IrNi7Ge4 (P-3m1)

IrNi7Ge4 was derived from PtNi7Ge4 (P-3m1; itself made from Ni2Ge by substitution) by replacing Pt by Ir.

We optimised the atoms and lattice with plane-wave r2SCAN in our DFT code, keeping the symmetry. For comparison we relaxed it with the hybrid HSE06 (our DFT code), PBEsol (our DFT code) and the machine-learned potential SevenNet-0.

Computing times, on virtual CPUs of a shared AMD EPYC server
Method | k-points | One run
r2SCAN (our DFT code) | 9×9×3 | 70 s on 1 CPU
r2SCAN (VASP) | 9×9×3 | not given
PBEsol (our DFT code) | 9×9×3 | 39 s on 1 CPU
TASK (VASP) | 9×9×3 | not given
r2SCAN+rVV10 (our DFT code) | 9×9×3 | 37 s on 1 CPU
HSE06 (our DFT code) | 9×9×3 | 66 s on 8 CPUs
SevenNet-0 | n/a | under 1 s on 1 CPU
One run is the wall time to compute the 12-atom cell from scratch, at fixed geometry with those k-points, plus any analysis of its bands, orbitals and charges, which differs between methods.

A machine-learned potential finds that this structure, once disturbed, distorts and gains at least 28 meV per atom. The properties listed below are for a state with no moment on Ni. HSE06 tends to make a metal's bands too wide and its moments too large, so a GGA is often nearer to measurement. The density of states is a broadened average over interpolated bands, and can be 20% or more from the value at the Fermi level itself.

The crystal is trigonal, P-3m1 (No. 164), with a = 4.000 Å, c = 10.248 Å. Its sites are Ni 2d (2/3, 1/3, 0.1405), 2d (1/3, 2/3, 0.3765), 2c (0, 0, 0.2581), 1b (0, 0, 1/2); Ge 2d (2/3, 1/3, 0.3791), 2d (1/3, 2/3, 0.1272); Ir 1a (0, 0, 0).

Property | Method and value
Formation energy (eV/atom) | r2SCAN gives −0.217, HSE06 gives −0.296, PBEsol gives −0.312, SevenNet-0 gives −0.291
Volume per atom (Å³) | r2SCAN gives 11.83, HSE06 gives 11.76, PBEsol gives 11.74, SevenNet-0 gives 12.24
Density of states within 0.4 eV of E_F (states/eV per atom) | r2SCAN gives 0.53, HSE06 gives 0.37, PBEsol gives 0.55

It has no band gap in r2SCAN, and the states at the Fermi level are mainly Ni d. It has none in HSE06 either.

At 0 K, SevenNet-0 finds it unstable against strain.